Relaxed structures: VO2

In VO2, every O atom was replaced by S or Se. Each began in the structure of VO2, and the atoms and the lattice relaxed within its symmetry.

VS2 (Pnnm), spin-polarized, relaxed in PBE (VASP):
{"group": "Pnnm", "cell": {"a": 5.721, "b": 5.744, "c": 3.19}, "sites": [["S", "4g", 0.2057, 0.7972, 0], ["V", "2b", 0, 0, 0.5]]}

VSe2 (Pnnm), spin-polarized, relaxed in PBE (VASP):
{"group": "Pnnm", "cell": {"a": 5.47, "b": 6.295, "c": 3.392}, "sites": [["Se", "4g", 0.2126, 0.3553, 0.5], ["V", "2b", 0, 0, 0.5]]}
